Relaxed structures: La3YO6

The amount of F in La3YO6 was varied, by putting it in place of one O atom (site 1 of 6) in cells of 20 and 10 atoms. In each cell the atoms and the lattice relaxed.

F substituting for O (site 1 of 6) in La3YO6 (Pm), 8.33% F, relaxed in PBEsol (VASP):
20
Lattice="-5.9635 3.8978 0.0538 5.9635 3.8978 -0.0538 0.0591 -3.8978 -6.6339" pbc="T T T"
O 0.104 -0.037 -6.565
O -5.859 0.037 -6.511
La -1.383 1.949 -5.457
O 2.098 1.949 -5.456
La -1.319 -1.949 -5.43
O -3.86 1.949 -5.362
Y 1.632 0.007 -4.523
O 3.852 0.017 -4.469
Y 1.632 3.891 -4.523
O -2.111 -0.017 -4.416
O 5.846 1.949 -3.364
O -0.077 1.949 -3.266
O -3.869 3.852 -2.286
O 2.094 3.943 -2.339
La -1.4 -0.045 -2.244
La -1.4 3.943 -2.244
O 3.91 1.949 -1.169
F -2.133 1.949 -1.115
La 1.522 1.949 -1.13
La 1.372 5.847 -1.106

F substituting for O (site 1 of 6) in La3YO6 (Pm), 16.7% F, spin-polarized, relaxed in PBEsol (VASP):
10
Lattice="0 -3.8716 0 -6.6611 0 0.1243 0.1415 0 -6.3957" pbc="T T T"
O -4.857 -1.936 -5.17
La -0.698 -1.936 -5.061
Y -4.245 0 -4.469
O -2.075 0 -4.422
O -0.552 -1.936 -2.657
O -4.142 0 -2.303
La -1.702 0 -2.001
La -5.236 -1.936 -1.235
F -2.593 -1.936 -0.573
O -6.569 0 -0.269
